LiCe2ZnIn2 (P-6m2)

LiCe2ZnIn2 was derived from LiGd2ZnIn2 (P-6m2; itself made from GdZnIn by substitution) by replacing Gd by Ce.

The geometry is from PBE (VASP, 520 eV cutoff) under symmetry constraints. Values from the machine-learned potential PET-OMat-S follow a separate relaxation.

Computing times, on virtual CPUs of a shared server
Method | k-points | One run
PBE (VASP) | 9×9×5 | 1.7 min on 6 CPUs
PET-OMat-S | n/a | under 1 s on 1 CPU
One run is the wall time to compute the 6-atom cell from scratch, at fixed geometry with those k-points, plus any analysis of its bands, orbitals and charges, which differs between methods.

The density of states is a broadened average over interpolated bands, and can be 20% or more from the value at the Fermi level itself. PBE: The 4f electrons are frozen in the core as in Lu3+, so there are no 4f levels or moments; without U the 4f levels lie too near the Fermi level. The spins were started parallel, and another order may lie lower.

Property | PBE | PET-OMat-S
Formation energy (eV/atom) | −0.296 | −0.304
Spin moment per atom (μB) | 0.28 | n/a
Volume per atom (Å³) | 23.72 | 23.66
Bulk modulus (GPa) | n/a | 48
Density of states at E_F (states/eV per atom) | 1.81 | n/a

It has no band gap in PBE, and the states at the Fermi level are mainly Ce f.

At 0 K, PET-OMat-S finds no imaginary vibration in a supercell of 48 atoms.

data_LiCe2ZnIn2
_symmetry_space_group_name_H-M 'P-6m2'
_symmetry_Int_Tables_number 187
_cell_length_a 5.026
_cell_length_b 5.026
_cell_length_c 6.505
_cell_angle_alpha 90
_cell_angle_beta 90
_cell_angle_gamma 120
loop_
_atom_site_label
_atom_site_fract_x
_atom_site_fract_y
_atom_site_fract_z
Li1 0.3333 0.6667 0
Zn1 0 0 0.5
In1 0 0 0
In2 0.3333 0.6667 0.5
Ce1 0.6667 0.3333 0.2806